Relaxed structures: Au3Cu

The outermost plane of Au on both faces of a (111) film of Au3Cu was replaced by Mg, Ni or Hg. The film has 16 atoms in its cell. They relaxed, at the in-plane lattice that an earlier step gave it.

A (111) film of Au3Cu, about 9 Å thick, relaxed in PBEsol (Quantum ESPRESSO):
16
Lattice="5.6186 0 0 -2.8093 4.8658 0 0 0 19.8813" pbc="T T F"
Au 0 1.643 6.478
Au -1.386 4.044 6.478
Au 1.386 4.044 6.478
Cu 2.809 1.622 6.636
Au 1.397 0.806 8.806
Au 4.222 0.806 8.806
Cu 0 3.244 8.788
Au 2.809 3.253 8.806
Cu 0 0 11.094
Au -1.397 2.438 11.076
Au 1.397 2.438 11.076
Au 0 4.856 11.076
Cu 2.809 1.622 13.245
Au 0 1.601 13.403
Au -1.423 4.066 13.403
Au 1.423 4.066 13.403

A (111) film of Au3Cu, about 9 Å thick, with Mg for the outermost Au, relaxed in PBEsol (Quantum ESPRESSO):
16
Lattice="5.6186 0 0 -2.8093 4.8658 0 0 0 19.9295" pbc="T T F"
Mg 0 1.631 6.449
Mg -1.397 4.05 6.449
Mg 1.397 4.05 6.449
Cu 2.809 1.622 6.646
Au 1.397 0.807 8.753
Au 4.221 0.807 8.753
Au 2.809 3.252 8.753
Cu 0 3.244 8.924
Cu 0 0 11.006
Au -1.397 2.437 11.177
Au 1.397 2.437 11.177
Au 0 4.857 11.177
Cu 2.809 1.622 13.284
Mg 0 1.613 13.48
Mg -1.412 4.059 13.48
Mg 1.413 4.059 13.48

A (111) film of Au3Cu, about 9 Å thick, with Ni for the outermost Au, spin-polarized, relaxed in PBEsol (Quantum ESPRESSO):
16
Lattice="5.6186 0 0 -2.8093 4.8658 0 0 0 19.9295" pbc="T T F"
Cu 2.809 1.622 6.725
Ni 0 1.853 6.869
Ni -1.205 3.939 6.869
Ni 1.205 3.939 6.869
Au 1.397 0.807 8.786
Au 4.221 0.807 8.786
Au 2.809 3.253 8.786
Cu 0 3.244 8.94
Cu 0 0 10.99
Au -1.397 2.437 11.144
Au 1.397 2.437 11.144
Au 0 4.857 11.144
Ni 0 1.391 13.061
Ni -1.605 4.17 13.061
Ni 1.605 4.17 13.061
Cu 2.809 1.622 13.205

A (111) film of Au3Cu, about 9 Å thick, with Hg for the outermost Au, relaxed in PBEsol (Quantum ESPRESSO):
16
Lattice="5.6186 0 0 -2.8093 4.8658 0 0 0 19.9295" pbc="T T F"
Hg 0 1.629 6.126
Hg -1.399 4.052 6.126
Hg 1.399 4.052 6.126
Cu 2.809 1.622 6.633
Au 1.4 0.808 8.752
Au 4.218 0.808 8.752
Au 2.809 3.249 8.752
Cu 0 3.244 8.996
Cu 0 0 10.933
Au -1.4 2.435 11.178
Au 1.4 2.435 11.178
Au 0 4.861 11.178
Cu 2.809 1.622 13.296
Hg 0 1.615 13.804
Hg -1.41 4.058 13.804
Hg 1.41 4.058 13.804
